Relaxed structures: OsP2

Films of OsP2 with (010) faces were cut to different thicknesses. Each has the bulk's composition, and bare surfaces. The in-plane lattice was held at the bulk's, and all atoms relaxed.

OsP2 (Pnnm), relaxed in revTPSS (VASP):
{"group": "Pnnm", "cell": {"a": 5.104, "b": 5.908, "c": 2.904}, "sites": [["Os", "2a", 0, 0, 0], ["P", "4g", 0.1613, 0.3717, 0]]}

The (010) surface of OsP2 (Pnnm), 8.8 Å film, relaxed in r2SCAN (VASP):
9
Lattice="2.9445 0 0 0 5.0993 0 0 0 20.4087" pbc="T T F"
P 1.472 3.362 6.455
Os 0 5.023 7.385
P 1.472 1.709 7.977
P 0 4.255 9.46
Os 1.472 2.55 10.204
P 0 0.845 10.949
P 1.472 3.39 12.432
Os 0 0.077 13.023
P 1.472 1.738 13.954

The (010) surface of OsP2 (Pnnm), 8.8 Å film, relaxed in PBEsol (VASP):
9
Lattice="2.9137 0 0 0 5.0987 0 0 0 20.4087" pbc="T T F"
P 1.457 3.37 6.451
Os 0 5.031 7.386
P 1.457 1.72 7.988
P 0 4.256 9.454
Os 1.457 2.549 10.204
P 0 0.842 10.955
P 1.457 3.379 12.42
Os 0 0.068 13.023
P 1.457 1.729 13.958

The (010) surface of OsP2 (Pnnm), 11.8 Å film, relaxed in r2SCAN (VASP):
12
Lattice="2.9445 0 0 0 5.0993 0 0 0 23.3561" pbc="T T F"
P 1.472 3.379 6.456
Os 0 5.041 7.378
P 1.472 1.728 7.977
P 0 4.281 9.455
Os 1.472 2.563 10.212
P 0 0.856 10.948
P 1.472 3.406 12.408
Os 0 0.013 13.144
P 1.472 1.732 13.901
P 0 4.278 15.379
Os 1.472 2.491 15.978
P 0 0.829 16.9

The (010) surface of OsP2 (Pnnm), 11.8 Å film, relaxed in PBEsol (VASP):
12
Lattice="2.9137 0 0 0 5.0987 0 0 0 23.3561" pbc="T T F"
P 1.457 3.381 6.457
Os 0 5.045 7.381
P 1.457 1.734 7.993
P 0 4.279 9.452
Os 1.457 2.558 10.216
P 0 0.849 10.957
P 1.457 3.398 12.399
Os 0 0.008 13.14
P 1.457 1.729 13.904
P 0 4.284 15.363
Os 1.457 2.496 15.975
P 0 0.832 16.899

The (010) surface of OsP2 (Pnnm), 14.7 Å film, relaxed in r2SCAN (VASP):
15
Lattice="2.9445 0 0 0 5.0993 0 0 0 26.3035" pbc="T T F"
P 1.472 3.357 6.452
Os 0 5.021 7.375
P 1.472 1.707 7.973
P 0 4.266 9.453
Os 1.472 2.549 10.206
P 0 0.841 10.948
P 1.472 3.38 12.405
Os 0 0 13.152
P 1.472 1.719 13.899
P 0 4.259 15.356
Os 1.472 2.55 16.097
P 0 0.834 16.85
P 1.472 3.392 18.33
Os 0 0.079 18.928
P 1.472 1.742 19.851

The (010) surface of OsP2 (Pnnm), 14.7 Å film, relaxed in PBEsol (VASP):
15
Lattice="2.9137 0 0 0 5.0987 0 0 0 26.3035" pbc="T T F"
P 1.457 3.363 6.458
Os 0 5.027 7.383
P 1.457 1.715 7.995
P 0 4.267 9.455
Os 1.457 2.549 10.214
P 0 0.838 10.963
P 1.457 3.376 12.398
Os 0 0 13.152
P 1.457 1.723 13.906
P 0 4.261 15.341
Os 1.457 2.55 16.09
P 0 0.831 16.849
P 1.457 3.384 18.309
Os 0 0.071 18.921
P 1.457 1.736 19.846

The (010) surface of OsP2 (Pnnm), 17.7 Å film, relaxed in r2SCAN (VASP):
18
Lattice="2.9445 0 0 0 5.0993 0 0 0 29.251" pbc="T T F"
P 1.472 3.371 6.448
Os 0 5.034 7.371
P 1.472 1.721 7.97
P 0 4.279 9.45
Os 1.472 2.562 10.203
P 0 0.854 10.944
P 1.472 3.389 12.403
Os 0 0.007 13.147
P 1.472 1.729 13.899
P 0 4.279 15.352
Os 1.472 2.557 16.104
P 0 0.839 16.848
P 1.472 3.404 18.307
Os 0 0.012 19.048
P 1.472 1.729 19.801
P 0 4.271 21.281
Os 1.472 2.485 21.879
P 0 0.822 22.803

The (010) surface of OsP2 (Pnnm), 17.7 Å film, relaxed in PBEsol (VASP):
18
Lattice="2.9137 0 0 0 5.0987 0 0 0 29.251" pbc="T T F"
P 1.457 3.375 6.458
Os 0 5.039 7.383
P 1.457 1.727 7.994
P 0 4.279 9.455
Os 1.457 2.559 10.214
P 0 0.85 10.963
P 1.457 3.382 12.4
Os 0 0.004 13.149
P 1.457 1.729 13.911
P 0 4.278 15.34
Os 1.457 2.554 16.102
P 0 0.833 16.851
P 1.457 3.399 18.288
Os 0 0.01 19.037
P 1.457 1.729 19.796
P 0 4.276 21.257
Os 1.457 2.49 21.868
P 0 0.825 22.793

The (010) surface of OsP2 (Pnnm), 17.7 Å film, relaxed in revTPSS (VASP):
18
Lattice="2.9037 0 0 0 5.1045 0 0 0 29.251" pbc="T T F"
P 1.452 3.366 6.435
Os 0 5.044 7.366
P 1.452 1.733 7.983
P 0 4.289 9.444
Os 1.452 2.564 10.204
P 0 0.847 10.954
P 1.452 3.384 12.396
Os 0 0.006 13.147
P 1.452 1.737 13.908
P 0 4.29 15.343
Os 1.452 2.559 16.104
P 0 0.831 16.855
P 1.452 3.399 18.297
Os 0 0.012 19.047
P 1.452 1.736 19.807
P 0 4.285 21.268
Os 1.452 2.492 21.885
P 0 0.814 22.815
